Relaxed structures: SnO

In a sheet of SnO, every Sn atom was replaced by Mg, Cu, Zn or Cd. Each began in the structure of SnO, and the atoms and the in-plane lattice relaxed within its symmetry.

A sheet of SnO, relaxed in PBEsol (GPAW):
4
Lattice="3.3294 0 0 0 3.8481 0 0 0 15.6976" pbc="T T F"
Sn 0 2.036 6.521
O 1.665 0.85 7.187
O 0 2.774 8.51
Sn 1.665 0.112 9.177

A sheet of SnO, relaxed in PBE+D3(BJ) (VASP):
4
Lattice="3.3758 0 0 0 3.8426 0 0 0 15.6976" pbc="T T F"
Sn 0 2.045 6.506
O 1.688 0.837 7.165
O 0 2.758 8.532
Sn 1.688 0.124 9.192

A sheet of SnO, relaxed in LDA (CP2K):
4
Lattice="3.3238 0 0 0 3.7076 0 0 0 15.6976" pbc="T T F"
Sn 0 1.979 6.519
O 1.662 0.802 7.179
O 0 2.656 8.518
Sn 1.662 0.125 9.179

A sheet of MgO, relaxed in LDA (CP2K):
4
Lattice="2.8668 0 0 0 2.8668 0 0 0 15.7058" pbc="T T F"
O 1.433 0.358 6.765
Mg 0 1.792 6.792
Mg 1.433 0.358 8.914
O 0 1.792 8.941

A sheet of CuO, relaxed in LDA (CP2K):
4
Lattice="2.7357 0 0 0 2.7386 0 0 0 15.6" pbc="T T F"
Cu 0 1.712 6.538
O 1.368 0.342 6.58
O 0 1.712 9.02
Cu 1.368 0.342 9.062

A sheet of ZnO, relaxed in PBEsol (GPAW):
4
Lattice="2.8909 0 0 0 2.8909 0 0 0 15.4825" pbc="T T F"
O 1.445 0.361 6.602
Zn 0 1.807 6.671
Zn 1.445 0.361 8.812
O 0 1.807 8.881

A sheet of CdO, relaxed in PBEsol (GPAW):
4
Lattice="3.1888 0 0 0 3.1889 0 0 0 15.7411" pbc="T T F"
O 1.594 0.399 6.653
Cd 0 1.993 6.671
Cd 1.594 0.399 9.07
O 0 1.993 9.089

A sheet of CdO, relaxed in PBE+D3(BJ) (VASP):
4
Lattice="3.2366 0 0 0 3.2366 0 0 0 15.7411" pbc="T T F"
O 1.618 0.405 6.633
Cd 0 2.023 6.645
Cd 1.618 0.405 9.096
O 0 2.023 9.109

A sheet of CdO, relaxed in LDA (CP2K):
4
Lattice="3.1803 0 0 0 3.1804 0 0 0 15.7411" pbc="T T F"
O 1.59 0.398 6.676
Cd 0 1.988 6.661
Cd 1.59 0.398 9.08
O 0 1.988 9.065

A sheet of CdO, held on the lattice of SnO, relaxed in PBEsol (GPAW):
4
Lattice="3.3296 0 0 0 3.8476 0 0 0 15.6976" pbc="T T F"
O 1.665 0.733 6.716
Cd 0 2.153 6.826
Cd 1.665 0.229 8.871
O 0 2.656 8.981

A sheet of CdO, held on the lattice of SnO, relaxed in LDA (CP2K):
4
Lattice="3.3238 0 0 0 3.7069 0 0 0 15.6976" pbc="T T F"
O 1.662 0.621 6.724
Cd 0 2.159 6.773
Cd 1.662 0.306 8.924
O 0 2.474 8.974
